Crystal record: HfTiNi6 (Cmmm)

This crystal was built from TiNi3 (I4/mmm) by replacing 50% of the Ti by Zr in an ordered pattern, then replacing Zr by Hf.

We optimised the atoms and lattice with plane-wave r2SCAN, keeping the symmetry. For comparison we relaxed it with the hybrid HSE06, PBEsol and the machine-learned potential SevenNet-0.

Computing times, on virtual CPUs of a shared Intel Xeon server
Method | k-points | One run
r2SCAN | 9×9×7 | 2.9 min on 1 CPU
PBEsol | 9×9×7 | 99 s on 1 CPU
r2SCAN+rVV10 | 9×9×7 | 1.8 min on 1 CPU
HSE06 | 7×7×6 | 2.5 min on 6 CPUs
HISS | 7×7×6 | 91 s on 6 CPUs
SevenNet-0 | n/a | under 1 s on 1 CPU
One run is the wall time to compute the 8-atom cell from scratch, at fixed geometry with those k-points, plus any analysis of its bands, orbitals and charges, which differs between methods.

The properties listed below are for a state with no moment on Ni. HSE06 tends to make a metal's bands too wide and its moments too large, so a GGA is often nearer to measurement. The density of states is a broadened average over interpolated bands, and can be 20% or more from the value at the Fermi level itself.

The crystal is orthorhombic (Cmmm). Its primitive cell in extended XYZ format, in Å:
8
Lattice="1.8131 1.8131 -3.6632 1.8131 1.8131 3.6632 3.6366 -3.6366 0" pbc="T T T"
Hf 0 0 0
Ti 3.631 -0.005 0
Ni 1.813 1.813 0
Ni 1.818 -1.818 0
Ni 3.603 -1.79 1.832
Ni 1.847 -0.034 -1.832
Ni 1.847 -0.034 1.832
Ni 3.603 -1.79 -1.832

At 0 K, r2SCAN finds no imaginary vibration at the zone centre.

Property | r2SCAN | HSE06 | PBEsol | SevenNet-0
Formation energy (eV/atom) | −0.392 | −0.365 | −0.440 | −0.479
Volume per atom (Å³) | 12.08 | 12.07 | 11.94 | 12.36
Bulk modulus (GPa) | n/a | n/a | 204 | 191
Density of states at E_F (states/eV per atom) | 0.71 | 0.36 | 0.78 | n/a
Shear modulus (GPa) | n/a | n/a | 85 | 53
Debye temperature from elasticity (K) | n/a | n/a | 425 | 339
Highest phonon at Γ (cm⁻¹) | 256 | 252 | 259 | 261

It has no band gap in r2SCAN, and the states at the Fermi level are mainly Ni d. It has none in HSE06 or HISS either.